Crystal record: Zn2Cr2MnO8 (P21/c)

The starting structure is that of MgZn2As2O8 (P21/c), with As replaced by Cr, and Mg replaced by Mn.

Method
VASP relaxed the atoms and the lattice in PBE+U, with PBE PAW potentials (O, Cr_pv, Mn_pv, Zn), a 520 eV cutoff, Gaussian smearing of 0.05 eV, U = 3.7 eV on Cr d, U = 3.9 eV on Mn d and 5×3×3 k-points along the computed cell's own vectors. r2SCAN was run once at that geometry, with no U, from the same starting spins. Its potential for Cr has the 3p shell in the core. The spins are collinear and spin–orbit coupling is left out, so no moment has an orbital part. An atom's moment is the part within a sphere round it, so the atoms' moments needn't add up to the cell's. In a test, such moments on V to Ni lay typically 0.2 to 0.4 μB from measured ordered moments. In a test, a search of spin orders like the one below ended with antiparallel spins for three in four known antiferromagnets, and with parallel ones for seven in eight ferromagnets.

Computing times, on virtual CPUs of a shared Intel Xeon server
Method | k-points | Work | Runs | Total CPU time
PBE+U (VASP) | 5×3×3 | 1 cell of 26 atoms, relaxed | 5 | 4.9 h
r2SCAN (VASP) | 5×3×3 | 1 cell of 26 atoms, fixed geometry | 1 | 98 min
A total includes any relaxation, mostly from another method's geometry, and further runs for band edges, spin states, other properties or references, whose cells and meshes can differ.

The PBE+U formation energy is against the pure elements, each relaxed by the same method but with no U on Cr or Mn. It includes the fitted corrections of Wang et al. (2021) that the Materials Project uses: −0.687 eV for each O, −1.999 eV for each Cr and −1.668 eV for each Mn. In a test on known compounds, such values lay typically 0.05 eV per atom from measured enthalpies, and over 0.18 in one case of ten. It doesn't show whether the crystal is stable against other compounds.

Results
Net spin moment of the 26-atom cell: PBE+U gives 14.00 μB, r2SCAN gives 14.00 μB
Formation energy: PBE+U gives −1.797 eV/atom
Volume: PBE+U gives 14.17 Å³ per atom

In PBE+U the state given has parallel spins, and a gap at the computed k-points. Its spins started with sizes of 4 μB on Cr and 5 μB on Mn. The crystal was first relaxed from a start with parallel spins, and two other patterns of signs were then tried at that geometry. The first state is the one given. The nearest other had antiparallel spins that don't cancel, with a net moment of 12.00 μB for this cell, and lay 7 meV per atom of Cr or Mn above it. So small a difference leaves the true order open. The relaxation kept the symmetry of the atoms and their starting spins. Any distortions of under 0.02 Å were then averaged out.

Structure
The crystal is monoclinic, P21/c (No. 14), with a = 5.353 Å, b = 8.803 Å, c = 8.857 Å, β = 118.0°. These and the sites are of the conventional cell, and the computed one has 26 atoms.

Element | Site | Position | Spin moment in PBE+U (μB) | Spin moment in r2SCAN (μB)
O | 4e | 0.7004, 0.1281, 0.0372 | −0.06 | −0.04
O | 4e | 0.2038, 0.5762, 0.1264 | −0.04 | −0.02
O | 4e | 0.1600, 0.8675, 0.2429 | −0.02 | −0.02
O | 4e | 0.2825, 0.2000, 0.1281 | −0.04 | −0.03
Cr | 4e | 0.6461, 0.1967, 0.1976 | 1.26 | 1.25
Mn | 2a | 0, 0, 0 | 4.56 | 4.38
Zn | 4e | 0.0477, 0.3712, 0.1236 | 0.01 | 0.01